Orthorhombic WMoAsP from first principles

WMoAsP was built from WMoP2 (Pmm2; itself made from MoP by substitution) by making a 2 + 2 superlattice of P and As (001) planes ({10-10} on the underlying hexagonal axes).

We optimised the atoms and lattice with plane-wave LDA in GPAW, keeping the symmetry. For comparison we relaxed it with the machine-learned potential PET-OMat-S and PBE+rVV10L (VASP).

Computing times, on virtual CPUs of a shared server
Method | k-points | One run
LDA (GPAW) | 12×12×3 | 2.4 min on 6 CPUs
PBE+rVV10L (VASP) | 12×12×3 | not given
r2SCAN+rVV10 (VASP) | 12×12×3 | not given
PET-OMat-S | n/a | under 1 s on 1 CPU
One run is the wall time to compute the 8-atom cell from scratch, at fixed geometry with those k-points, plus any analysis of its bands, orbitals and charges, which differs between methods.

The density of states is a broadened average over interpolated bands, and can be 20% or more from the value at the Fermi level itself. The formation energy's elemental references include orthorhombic P.

The crystal is orthorhombic, Pmm2 (No. 25), with a = 3.227 Å, b = 3.243 Å, c = 11.318 Å. Its sites are As 1d (1/2, 1/2, 0.9103), 1c (1/2, 0, 0.1712); P 1c (1/2, 0, 0.6614), 1d (1/2, 1/2, 0.4221); Mo 1b (0, 1/2, 0.7387), 1a (0, 0, 0.4993); W 1a (0, 0, 0.0013), 1b (0, 1/2, 0.2623).

Formation energy (eV/atom): LDA gives −0.371, PET-OMat-S gives −0.272, PBE+rVV10L gives −0.286
Volume per atom (Å³): LDA gives 14.80, PET-OMat-S gives 15.49, PBE+rVV10L gives 15.39
Bulk modulus (GPa): PET-OMat-S gives 202
Density of states within 0.4 eV of E_F (states/eV per atom): LDA gives 0.42, PBE+rVV10L gives 0.44

It has no band gap in LDA, and the states at the Fermi level are mainly W d and Mo d.

At 0 K, PET-OMat-S finds no imaginary vibration in a supercell of 32 atoms.